Relaxed structures: Ba2GaBi5

One point defect at a time was put into Ba2GaBi5: Ga vacancy; Ba vacancy; N interstitial. The perfect cell has 32 atoms. Its lattice was held, and the atoms relaxed.

Ba2GaBi5 (I4mm), relaxed in PBEsol:
{"group": "I4mm", "cell": {"a": 6.924, "c": 10.678}, "sites": [["Ba", "4b", 0, 0.5, 0.0012], ["Bi", "2a", 0, 0, 0.4922], ["Bi", "8c", 0.2489, 0.2489, 0.7511], ["Ga", "2a", 0, 0, 0.929]]}

A neutral Ga vacancy in Ba2GaBi5 (I4mm), 32-atom cell, relaxed in PBEsol:
{"group": "I4mm", "cell": {"a": 9.793, "c": 21.356}, "sites": [["Ba", "8c", 0.2443, 0.2443, 0.4986], ["Ba", "8c", 0.2498, 0.2498, 0.2508], ["Bi", "2a", 0, 0, 0.2312], ["Bi", "2a", 0, 0, 0.7499], ["Bi", "4b", 0, 0.5, 0.0126], ["Bi", "8d", 0, 0.2445, 0.1229], ["Bi", "8d", 0, 0.2483, 0.3739], ["Bi", "8d", 0, 0.2529, 0.8747], ["Bi", "8d", 0, 0.2532, 0.627], ["Ga", "2a", 0, 0, 0.5415], ["Ga", "4b", 0, 0.5, 0.2854]]}

A neutral Ba vacancy in Ba2GaBi5 (I4mm), 32-atom cell, relaxed in PBEsol:
{"group": "Fmm2", "cell": {"a": 13.849, "b": 13.849, "c": 21.356}, "sites": [["Ba", "4a", 0, 0, 0.0037], ["Ba", "4a", 0, 0, 0.4964], ["Ba", "4a", 0, 0, 0.7481], ["Ba", "8b", 0.25, 0.25, 0.2511], ["Ba", "8b", 0.25, 0.25, 0.499], ["Bi", "8c", 0, 0.2145, 0.2502], ["Bi", "8d", 0.2489, 0, 0.5055], ["Bi", "16e", 0.1229, 0.1196, 0.1313], ["Bi", "16e", 0.124, 0.1167, 0.368], ["Bi", "16e", 0.1241, 0.1251, 0.6238], ["Bi", "16e", 0.1242, 0.1182, 0.8758], ["Ga", "8c", 0, 0.2437, 0.0409], ["Ga", "8d", 0.2493, 0, 0.2783]]}

A neutral N interstitial in Ba2GaBi5 (I4mm), 32-atom cell, relaxed in PBEsol:
{"group": "I4mm", "cell": {"a": 9.793, "c": 21.356}, "sites": [["Ba", "8c", 0.2037, 0.2037, 0.2481], ["Ba", "8c", 0.2497, 0.2497, 0.4978], ["Bi", "2a", 0, 0, 0.012], ["Bi", "2a", 0, 0, 0.4735], ["Bi", "4b", 0, 0.5, 0.2471], ["Bi", "8d", 0, 0.24, 0.8603], ["Bi", "8d", 0, 0.2494, 0.6302], ["Bi", "8d", 0, 0.2581, 0.115], ["Bi", "8d", 0, 0.2897, 0.3831], ["Ga", "2a", 0, 0, 0.3359], ["Ga", "2a", 0, 0, 0.7475], ["Ga", "4b", 0, 0.5, 0.0274], ["N", "2a", 0, 0, 0.2496]]}
